Relaxed structures: CoPtNiSi3

Biaxial strain was applied to CoPtNiSi3 in the (100) plane. Positive strain is tensile. Indices refer to the conventional cell of the ordered crystal (Pmm2). On the tetragonal axes of the simpler crystal in which Co and Ni aren't told apart, (100) is of the type {100}. The atoms and the rest of the lattice relaxed, so that the only stress is the imposed one.

CoPtNiSi3 (Pmm2), -1% biaxial strain in the (100) plane, relaxed in r2SCAN (VASP):
{"group": "Pmm2", "cell": {"a": 3.758, "b": 3.788, "c": 5.671}, "sites": [["Co", "1d", 0.5, 0.5, 0.4691], ["Ni", "1a", 0, 0, 0.0296], ["Pt", "1c", 0.5, 0, 0.7478], ["Si", "1b", 0, 0.5, 0.253], ["Si", "1b", 0, 0.5, 0.7462], ["Si", "1c", 0.5, 0, 0.2543]]}

CoPtNiSi3 (Pmm2), -1% biaxial strain in the (100) plane, relaxed in PBEsol (VASP):
{"group": "Pmm2", "cell": {"a": 3.746, "b": 3.806, "c": 5.622}, "sites": [["Co", "1d", 0.5, 0.5, 0.4703], ["Ni", "1a", 0, 0, 0.0289], ["Pt", "1c", 0.5, 0, 0.7459], ["Si", "1b", 0, 0.5, 0.2509], ["Si", "1b", 0, 0.5, 0.7479], ["Si", "1c", 0.5, 0, 0.2561]]}

CoPtNiSi3 (Pmm2), -0.5% biaxial strain in the (100) plane, relaxed in r2SCAN (VASP):
{"group": "Pmm2", "cell": {"a": 3.756, "b": 3.777, "c": 5.7}, "sites": [["Co", "1d", 0.5, 0.5, 0.531], ["Ni", "1a", 0, 0, 0.9701], ["Pt", "1b", 0, 0.5, 0.249], ["Si", "1b", 0, 0.5, 0.7488], ["Si", "1c", 0.5, 0, 0.258], ["Si", "1c", 0.5, 0, 0.7431]]}

CoPtNiSi3 (Pmm2), -0.5% biaxial strain in the (100) plane, relaxed in PBEsol (VASP):
{"group": "Pmm2", "cell": {"a": 3.765, "b": 3.774, "c": 5.65}, "sites": [["Co", "1d", 0.5, 0.5, 0.47], ["Ni", "1a", 0, 0, 0.0289], ["Pt", "1c", 0.5, 0, 0.7486], ["Si", "1b", 0, 0.5, 0.2544], ["Si", "1b", 0, 0.5, 0.745], ["Si", "1c", 0.5, 0, 0.253]]}

CoPtNiSi3 (Pmm2), +0.5% biaxial strain in the (100) plane, relaxed in r2SCAN (VASP):
{"group": "Pmm2", "cell": {"a": 3.693, "b": 3.815, "c": 5.757}, "sites": [["Co", "1d", 0.5, 0.5, 0.5311], ["Ni", "1a", 0, 0, 0.9697], ["Pt", "1b", 0, 0.5, 0.2427], ["Si", "1b", 0, 0.5, 0.7549], ["Si", "1c", 0.5, 0, 0.2658], ["Si", "1c", 0.5, 0, 0.7358]]}

CoPtNiSi3 (Pmm2), +0.5% biaxial strain in the (100) plane, relaxed in PBEsol (VASP):
{"group": "Pmm2", "cell": {"a": 3.712, "b": 3.803, "c": 5.707}, "sites": [["Co", "1d", 0.5, 0.5, 0.5303], ["Ni", "1a", 0, 0, 0.9709], ["Pt", "1b", 0, 0.5, 0.2457], ["Si", "1b", 0, 0.5, 0.7533], ["Si", "1c", 0.5, 0, 0.2612], ["Si", "1c", 0.5, 0, 0.7387]]}

CoPtNiSi3 (Pmm2), +1% biaxial strain in the (100) plane, relaxed in r2SCAN (VASP):
{"group": "Pmm2", "cell": {"a": 3.661, "b": 3.834, "c": 5.786}, "sites": [["Co", "1d", 0.5, 0.5, 0.5314], ["Ni", "1a", 0, 0, 0.9695], ["Pt", "1b", 0, 0.5, 0.2397], ["Si", "1b", 0, 0.5, 0.758], ["Si", "1c", 0.5, 0, 0.2688], ["Si", "1c", 0.5, 0, 0.7326]]}

CoPtNiSi3 (Pmm2), +1% biaxial strain in the (100) plane, relaxed in PBEsol (VASP):
{"group": "Pmm2", "cell": {"a": 3.68, "b": 3.822, "c": 5.735}, "sites": [["Co", "1d", 0.5, 0.5, 0.5305], ["Ni", "1a", 0, 0, 0.9707], ["Pt", "1b", 0, 0.5, 0.2427], ["Si", "1b", 0, 0.5, 0.7566], ["Si", "1c", 0.5, 0, 0.2643], ["Si", "1c", 0.5, 0, 0.7352]]}

CoPtNiSi3 (Pmm2), +1% biaxial strain in the (100) plane, other dimensions held, relaxed in r2SCAN (VASP):
{"group": "Pmm2", "cell": {"a": 3.724, "b": 3.834, "c": 5.786}, "sites": [["Co", "1d", 0.5, 0.5, 0.5313], ["Ni", "1a", 0, 0, 0.9694], ["Pt", "1b", 0, 0.5, 0.2433], ["Si", "1b", 0, 0.5, 0.754], ["Si", "1c", 0.5, 0, 0.2657], ["Si", "1c", 0.5, 0, 0.7363]]}

CoPtNiSi3 (Pmm2), +1% biaxial strain in the (100) plane, other dimensions held, relaxed in PBEsol (VASP):
{"group": "Pmm2", "cell": {"a": 3.743, "b": 3.822, "c": 5.735}, "sites": [["Co", "1d", 0.5, 0.5, 0.5304], ["Ni", "1a", 0, 0, 0.9707], ["Pt", "1b", 0, 0.5, 0.2463], ["Si", "1b", 0, 0.5, 0.7523], ["Si", "1c", 0.5, 0, 0.261], ["Si", "1c", 0.5, 0, 0.7392]]}
